Relaxed structures: SrY3Zn4

In SrY3Zn4, one Sr atom in 4 was replaced by Zr, Ba or La. All runs used one cell of 32 atoms, in which the atoms and the lattice relaxed.

SrY3Zn4 (P4/mmm), relaxed in HSE06:
{"group": "P4/mmm", "cell": {"a": 5.191, "c": 7.286}, "sites": [["Sr", "1a", 0, 0, 0], ["Y", "1b", 0, 0, 0.5], ["Y", "1c", 0.5, 0.5, 0], ["Y", "1d", 0.5, 0.5, 0.5], ["Zn", "4i", 0, 0.5, 0.2698]]}

SrY3Zn4 (P4/mmm), relaxed in HISS:
{"group": "P4/mmm", "cell": {"a": 5.187, "c": 7.278}, "sites": [["Sr", "1a", 0, 0, 0], ["Y", "1b", 0, 0, 0.5], ["Y", "1c", 0.5, 0.5, 0], ["Y", "1d", 0.5, 0.5, 0.5], ["Zn", "4i", 0, 0.5, 0.27]]}

Zr substituting for Sr in SrY3Zn4 (P4/mmm), 1 in 4, relaxed in r2SCAN:
{"group": "I4/mmm", "cell": {"a": 10.187, "c": 14.354}, "sites": [["Sr", "2b", 0, 0, 0.5], ["Sr", "4c", 0, 0.5, 0], ["Y", "4d", 0, 0.5, 0.25], ["Y", "4e", 0, 0, 0.251], ["Y", "8f", 0.25, 0.25, 0.25], ["Y", "8h", 0.2482, 0.2482, 0], ["Zn", "16n", 0, 0.2315, 0.1247], ["Zn", "16n", 0, 0.2489, 0.366], ["Zr", "2a", 0, 0, 0]]}

Zr substituting for Sr in SrY3Zn4 (P4/mmm), 1 in 4, relaxed in PBEsol:
{"group": "I4/mmm", "cell": {"a": 10.053, "c": 14.19}, "sites": [["Sr", "2b", 0, 0, 0.5], ["Sr", "4c", 0, 0.5, 0], ["Y", "4d", 0, 0.5, 0.25], ["Y", "4e", 0, 0, 0.2511], ["Y", "8f", 0.25, 0.25, 0.25], ["Y", "8h", 0.2476, 0.2476, 0], ["Zn", "16n", 0, 0.2321, 0.1246], ["Zn", "16n", 0, 0.2491, 0.3664], ["Zr", "2a", 0, 0, 0]]}

Zr substituting for Sr in SrY3Zn4 (P4/mmm), 1 in 4, relaxed in HSE06:
{"group": "I4/mmm", "cell": {"a": 10.269, "c": 14.444}, "sites": [["Sr", "2b", 0, 0, 0.5], ["Sr", "4c", 0, 0.5, 0], ["Y", "4d", 0, 0.5, 0.25], ["Y", "4e", 0, 0, 0.2498], ["Y", "8f", 0.25, 0.25, 0.25], ["Y", "8h", 0.2476, 0.2476, 0], ["Zn", "16n", 0, 0.2322, 0.1244], ["Zn", "16n", 0, 0.2487, 0.366], ["Zr", "2a", 0, 0, 0]]}

Zr substituting for Sr in SrY3Zn4 (P4/mmm), 1 in 4, relaxed in HISS:
{"group": "I4/mmm", "cell": {"a": 10.255, "c": 14.447}, "sites": [["Sr", "2b", 0, 0, 0.5], ["Sr", "4c", 0, 0.5, 0], ["Y", "4d", 0, 0.5, 0.25], ["Y", "4e", 0, 0, 0.25], ["Y", "8f", 0.25, 0.25, 0.25], ["Y", "8h", 0.2483, 0.2483, 0], ["Zn", "16n", 0, 0.232, 0.1244], ["Zn", "16n", 0, 0.2482, 0.3663], ["Zr", "2a", 0, 0, 0]]}

Ba substituting for Sr in SrY3Zn4 (P4/mmm), 1 in 4, relaxed in r2SCAN:
{"group": "I4/mmm", "cell": {"a": 10.329, "c": 14.513}, "sites": [["Ba", "2a", 0, 0, 0], ["Sr", "2b", 0, 0, 0.5], ["Sr", "4c", 0, 0.5, 0], ["Y", "4d", 0, 0.5, 0.25], ["Y", "4e", 0, 0, 0.2524], ["Y", "8f", 0.25, 0.25, 0.25], ["Y", "8h", 0.2477, 0.2477, 0.5], ["Zn", "16n", 0, 0.2505, 0.3642], ["Zn", "16n", 0, 0.2527, 0.1379]]}

Ba substituting for Sr in SrY3Zn4 (P4/mmm), 1 in 4, relaxed in PBEsol:
{"group": "I4/mmm", "cell": {"a": 10.179, "c": 14.347}, "sites": [["Ba", "2a", 0, 0, 0], ["Sr", "2b", 0, 0, 0.5], ["Sr", "4c", 0, 0.5, 0], ["Y", "4d", 0, 0.5, 0.25], ["Y", "4e", 0, 0, 0.252], ["Y", "8f", 0.25, 0.25, 0.25], ["Y", "8h", 0.2483, 0.2483, 0.5], ["Zn", "16n", 0, 0.2503, 0.3653], ["Zn", "16n", 0, 0.2527, 0.1367]]}

Ba substituting for Sr in SrY3Zn4 (P4/mmm), 1 in 4, relaxed in HSE06:
{"group": "I4/mmm", "cell": {"a": 10.408, "c": 14.631}, "sites": [["Ba", "2a", 0, 0, 0], ["Sr", "2b", 0, 0, 0.5], ["Sr", "4c", 0, 0.5, 0], ["Y", "4d", 0, 0.5, 0.25], ["Y", "4e", 0, 0, 0.2527], ["Y", "8f", 0.25, 0.25, 0.25], ["Y", "8h", 0.2477, 0.2477, 0.5], ["Zn", "16n", 0, 0.2505, 0.3647], ["Zn", "16n", 0, 0.2523, 0.1372]]}

Ba substituting for Sr in SrY3Zn4 (P4/mmm), 1 in 4, relaxed in HISS:
{"group": "I4/mmm", "cell": {"a": 10.404, "c": 14.616}, "sites": [["Ba", "2a", 0, 0, 0], ["Sr", "2b", 0, 0, 0.5], ["Sr", "4c", 0, 0.5, 0], ["Y", "4d", 0, 0.5, 0.25], ["Y", "4e", 0, 0, 0.2525], ["Y", "8f", 0.25, 0.25, 0.25], ["Y", "8h", 0.2477, 0.2477, 0.5], ["Zn", "16n", 0, 0.2505, 0.3645], ["Zn", "16n", 0, 0.2525, 0.1374]]}

La substituting for Sr in SrY3Zn4 (P4/mmm), 1 in 4, relaxed in r2SCAN:
{"group": "I4/mmm", "cell": {"a": 10.277, "c": 14.479}, "sites": [["La", "2a", 0, 0, 0], ["Sr", "2b", 0, 0, 0.5], ["Sr", "4c", 0, 0.5, 0], ["Y", "4d", 0, 0.5, 0.25], ["Y", "4e", 0, 0, 0.2521], ["Y", "8f", 0.25, 0.25, 0.25], ["Y", "8h", 0.2493, 0.2493, 0.5], ["Zn", "16n", 0, 0.2466, 0.1341], ["Zn", "16n", 0, 0.2506, 0.3643]]}

La substituting for Sr in SrY3Zn4 (P4/mmm), 1 in 4, relaxed in PBEsol:
{"group": "I4/mmm", "cell": {"a": 10.131, "c": 14.31}, "sites": [["La", "2a", 0, 0, 0], ["Sr", "2b", 0, 0, 0.5], ["Sr", "4c", 0, 0.5, 0], ["Y", "4d", 0, 0.5, 0.25], ["Y", "4e", 0, 0, 0.2518], ["Y", "8f", 0.25, 0.25, 0.25], ["Y", "8h", 0.2499, 0.2499, 0], ["Zn", "16n", 0, 0.2465, 0.1331], ["Zn", "16n", 0, 0.2504, 0.3652]]}

La substituting for Sr in SrY3Zn4 (P4/mmm), 1 in 4, relaxed in HSE06:
{"group": "I4/mmm", "cell": {"a": 10.352, "c": 14.607}, "sites": [["La", "2a", 0, 0, 0], ["Sr", "2b", 0, 0, 0.5], ["Sr", "4c", 0, 0.5, 0], ["Y", "4d", 0, 0.5, 0.25], ["Y", "4e", 0, 0, 0.2521], ["Y", "8f", 0.25, 0.25, 0.25], ["Y", "8h", 0.2494, 0.2494, 0.5], ["Zn", "16n", 0, 0.2464, 0.1334], ["Zn", "16n", 0, 0.2506, 0.3647]]}

La substituting for Sr in SrY3Zn4 (P4/mmm), 1 in 4, relaxed in HISS:
{"group": "I4/mmm", "cell": {"a": 10.339, "c": 14.621}, "sites": [["La", "2a", 0, 0, 0], ["Sr", "2b", 0, 0, 0.5], ["Sr", "4c", 0, 0.5, 0], ["Y", "4d", 0, 0.5, 0.25], ["Y", "4e", 0, 0, 0.2524], ["Y", "8f", 0.25, 0.25, 0.25], ["Y", "8h", 0.249, 0.249, 0.5], ["Zn", "16n", 0, 0.2468, 0.1338], ["Zn", "16n", 0, 0.2507, 0.3646]]}
